Computed properties of Mg4TeS2Se (Pmm2)

Mg4TeS2Se was derived from Zn4S3Se (Pmm2; itself made from ZnS by substitution) by replacing Zn by Mg, then replacing 33.3% of the S by Te in an ordered pattern.

How was it computed?
We optimised the atoms and lattice with plane-wave r2SCAN in our DFT code, keeping the symmetry. We then ran the hybrid HSE06 (our DFT code) on the result. For comparison we relaxed it with PBEsol (VASP).

Computing times, on virtual CPUs of a shared AMD EPYC server
Method | k-points | One run
r2SCAN (our DFT code) | 6×3×4 | 51 s on 1 CPU
PBEsol (VASP) | 6×3×4 | not given
OFR2 (VASP) | 6×3×4 | not given
LAK (VASP) | 6×3×4 | not given
PBE0 (VASP) | 3×2×2 | not given
HSE06 (our DFT code) | 3×2×2 | 42 s on 1 CPU
One run is the wall time to compute the 8-atom cell from scratch, at fixed geometry with those k-points, plus any analysis of its bands, orbitals and charges, which differs between methods.

Spin-orbit coupling is left out of the properties listed below, though the crystal holds Te. The formation energy's elemental references include the S8 molecule.

Where are the atoms?
The crystal is orthorhombic (Pmm2). Its primitive cell in extended XYZ format, in Å:
8
Lattice="4.2046 0 0 0 8.4265 0 0 0 5.8766" pbc="T T T"
Te 2.102 0 4.399
S 0 2.19 1.466
S 0 6.236 1.466
Mg 0 0 0.28
Mg 2.102 2.234 2.796
Mg 0 4.213 0.015
Mg 2.102 6.192 2.796
Se 2.102 4.213 4.411

What does the calculation predict?
Property | Method and value
Band gap (eV) | r2SCAN gives 2.28, HSE06 gives 2.59, PBEsol gives 1.62
Formation energy (eV/atom) | r2SCAN gives −1.431, PBEsol gives −1.187
Volume per atom (Å³) | r2SCAN gives 26.03, PBEsol gives 25.80
Mean static permittivity | r2SCAN gives 6.8, PBEsol gives 7.4

In r2SCAN the gap is nearly direct; the valence edge is mainly Te p; the conduction edge is mainly Mg s and Mg p. PBE0 typically makes a semiconductor's gap 0.5 eV too wide. The hybrid PBE0 in the program VASP disagrees on the band gap, giving 3.26 eV.

What is known of its stability?
At 0 K, r2SCAN finds no imaginary vibration at the zone centre. Its r2SCAN energy of mixing from Mg4S3Se and Mg4Te3Se in the Pmm2 structure is +26 meV/atom.